Mo2TiTe6 (C2/m)

Mo2TiTe6 was built from Zr2TiTe6 (C2/m) by replacing Zr by Mo.

The geometry is from r2SCAN+rVV10 (our DFT code, 500 eV cutoff) under symmetry constraints. Single-point runs followed with the hybrid HSE06 (our DFT code). Values from rVV10 (our DFT code) follow a separate relaxation.

Computing times, on virtual CPUs of a shared AMD EPYC server
Method | k-points | One run
r2SCAN+rVV10 (our DFT code) | 8×8×4 | 70 s on 2 CPUs
rVV10 (our DFT code) | 8×8×4 | 80 s on 1 CPU
revTPSS (VASP) | 8×8×4 | not given
HSE06 (our DFT code) | 8×8×4 | 55 s on 12 CPUs
One run is the wall time to compute the 9-atom cell from scratch, at fixed geometry with those k-points, plus any analysis of its bands, orbitals and charges, which differs between methods.

A machine-learned potential finds that this structure, once disturbed, distorts and gains at least 21 meV per atom. HSE06 tends to make a metal's bands too wide and its moments too large, so a GGA is often nearer to measurement. The density of states is a broadened average over interpolated bands, and can be 20% or more from the value at the Fermi level itself.

data_Mo2TiTe6
_symmetry_space_group_name_H-M 'C2/m'
_symmetry_Int_Tables_number 12
_cell_length_a 15.095
_cell_length_b 3.596
_cell_length_c 9.497
_cell_angle_alpha 90
_cell_angle_beta 112.43
_cell_angle_gamma 90
loop_
_atom_site_label
_atom_site_fract_x
_atom_site_fract_y
_atom_site_fract_z
Ti1 0 0 0
Mo1 0.3085 0 0.6253
Te1 0.0386 0 0.3088
Te2 0.3193 0 0.3505
Te3 0.6444 0 0.0457

At 0 K, r2SCAN+rVV10 finds it unstable, with imaginary vibration at the zone centre (down to 51i cm⁻¹).

Formation energy (eV/atom): r2SCAN+rVV10 gives −0.413, rVV10 gives −0.279
Volume per atom (Å³): r2SCAN+rVV10 gives 26.48, rVV10 gives 27.06
Bulk modulus (GPa): rVV10 gives 39
Density of states at E_F (states/eV per atom): r2SCAN+rVV10 gives 0.35, HSE06 gives 0.22, rVV10 gives 0.43
Shear modulus (GPa): rVV10 gives 18

It has no band gap in r2SCAN+rVV10, and the states at the Fermi level are mainly Te p and Mo d. It has none in HSE06 either. With 11×11×5 k-points in place of 8×8×4, r2SCAN+rVV10 gives a density of states at E_F of 0.38 states/eV per atom.